Computed properties of SrCaAg2AsP (P3m1)

SrCaAg2AsP was built from SrCaAg2As2 (P-3m1) by making a 1 + 1 superlattice of As and P (0001) planes.

Method
VASP relaxed the cell in r2SCAN, with PBE PAW potentials (P, Ca_sv, As, Sr_sv, Ag), a 450 eV cutoff, Gaussian smearing of 0.02 eV. A copy was also relaxed with the hybrid HSE06 (VASP) and PBEsol (GPAW).

Computing times, on virtual CPUs of a shared Intel Xeon server
Method | k-points | One run
r2SCAN (VASP) | 7×7×3 | not given
r2SCAN (GPAW) | 7×7×3 | 2.5 min on 2 CPUs
PBEsol (GPAW) | 7×7×3 | 78 s on 2 CPUs
MS2 (GPAW) | 7×7×3 | 2.4 min on 2 CPUs
TASK (GPAW) | 7×7×3 | 2.1 min on 2 CPUs
HSE06 (VASP) | 4×4×2 | not given
HSEsol (VASP) | 4×4×2 | not given
RPA@r2SCAN (VASP) | n/a | not given
One run is the wall time to compute the 6-atom cell from scratch, at fixed geometry with those k-points, plus any analysis of its bands, orbitals and charges, which differs between methods. Semilocal runs correct the energies, forces and stresses of HSE06 (VASP) and HSEsol (VASP) for a coarse k-mesh, and a single run's time leaves them out. The RPA's time for a cell covers about twenty starts of its program, on the primitive cell and several k-meshes, which count as one run.

The formation energy's elemental references include orthorhombic P. The HSE06 k-mesh is coarse, which can put its gap about 0.1 eV off.

Properties
Property | r2SCAN | HSE06 | PBEsol
Band gap (eV) | 0.31 | 0.60 | 0.00
Formation energy (eV/atom) | −0.878 | −0.837 | −0.774
Volume per atom (Å³) | 22.84 | 22.99 | 22.15
Bulk modulus (GPa) | 61 | n/a | 62
Harmonic-mean electron mass (m_e) | 0.042 | 0.064 | n/a
Harmonic-mean hole mass (m_e) | 0.07 | 0.09 | n/a

In r2SCAN the gap is direct; the valence edge is mainly As p and Ag d; the conduction edge is mainly Ag s, P s and As s. TASK in the program GPAW disagrees on the band gap, giving 0.90 eV.

Stability
At 0 K, PBEsol finds no imaginary vibration at the zone centre. The RPA's numerical error is about 5 meV per atom in a crystal with a clear gap and 15 in one without, or at times three times that, so it doesn't resolve smaller differences. In RPA@r2SCAN (VASP), at the r2SCAN geometry, this crystal's formation energy from the elements is −0.822 eV/atom.

Structure
The crystal is trigonal (P3m1). Its primitive cell in POSCAR format:
SrCaAg2AsP
1.0
4.4342 0 0
-2.2171 3.8402 0
0 0 8.0488
Ca P As Sr Ag
1 1 1 1 2
Direct
0 0 0.5033
0.3333 0.6667 0.7397
0.6667 0.3333 0.2586
0 0 0.9966
0.3333 0.6667 0.2697
0.6667 0.3333 0.7321